Relaxed structures: AlP

One point defect at a time was put into strained AlP: Al vacancy; P-on-Al antisite; P vacancy. The perfect cell has 32 atoms. Its lattice was held, and the atoms relaxed.

AlP (Imm2), under -1% of biaxial strain in the (110) plane, relaxed in PBEsol (VASP):
{"group": "Imm2", "cell": {"a": 3.83, "b": 3.895, "c": 5.416}, "sites": [["Al", "2a", 0, 0, 0.9986], ["P", "2b", 0, 0.5, 0.7514]]}

A neutral Al vacancy in AlP (Imm2), under -1% of biaxial strain in the (110) plane, 32-atom cell, spin-polarized, relaxed in PBEsol (VASP):
{"group": "Fmm2", "cell": {"a": 15.32, "b": 15.581, "c": 10.833}, "sites": [["Al", "4a", 0, 0, 0.5001], ["Al", "8b", 0.25, 0.25, 0.0007], ["Al", "8c", 0, 0.2477, 0.0011], ["Al", "8d", 0.2466, 0, 0.0008], ["Al", "16e", 0.123, 0.1233, 0.7545], ["Al", "16e", 0.1231, 0.1235, 0.2466], ["P", "8c", 0, 0.1191, 0.1161], ["P", "8c", 0, 0.1255, 0.6242], ["P", "8d", 0.1167, 0, 0.8827], ["P", "8d", 0.1263, 0, 0.3738], ["P", "16e", 0.1245, 0.2492, 0.3732], ["P", "16e", 0.249, 0.1245, 0.6257]]}

A neutral P-on-Al antisite in AlP (Imm2), under -1% of biaxial strain in the (110) plane, 32-atom cell, relaxed in PBEsol (VASP):
{"group": "Fmm2", "cell": {"a": 15.32, "b": 15.581, "c": 10.833}, "sites": [["Al", "4a", 0, 0, 0.499], ["Al", "8b", 0.25, 0.25, 0.0016], ["Al", "8c", 0, 0.2483, 0.4989], ["Al", "8d", 0.2491, 0, 0.002], ["Al", "16e", 0.1233, 0.1257, 0.7511], ["Al", "16e", 0.1255, 0.125, 0.2499], ["P", "4a", 0, 0, 0.0031], ["P", "8c", 0, 0.1242, 0.6229], ["P", "8c", 0, 0.129, 0.1242], ["P", "8d", 0.1219, 0, 0.8753], ["P", "8d", 0.1262, 0, 0.3734], ["P", "16e", 0.1253, 0.2495, 0.3741], ["P", "16e", 0.2491, 0.1247, 0.6253]]}

A neutral P vacancy in AlP (Imm2), under -1% of biaxial strain in the (110) plane, 32-atom cell, spin-polarized, relaxed in PBEsol (VASP):
{"group": "Fmm2", "cell": {"a": 15.32, "b": 15.581, "c": 10.833}, "sites": [["Al", "8c", 0, 0.1223, 0.8939], ["Al", "8c", 0, 0.1235, 0.3732], ["Al", "8d", 0.109, 0, 0.1069], ["Al", "8d", 0.1266, 0, 0.6284], ["Al", "16e", 0.1243, 0.2486, 0.6278], ["Al", "16e", 0.2484, 0.1237, 0.3733], ["P", "4a", 0, 0, 0.5006], ["P", "8b", 0.25, 0.25, 0.4986], ["P", "8c", 0, 0.2461, 0.5007], ["P", "8d", 0.2458, 0, 0.9997], ["P", "16e", 0.1224, 0.1235, 0.7558], ["P", "16e", 0.1228, 0.1218, 0.2424]]}
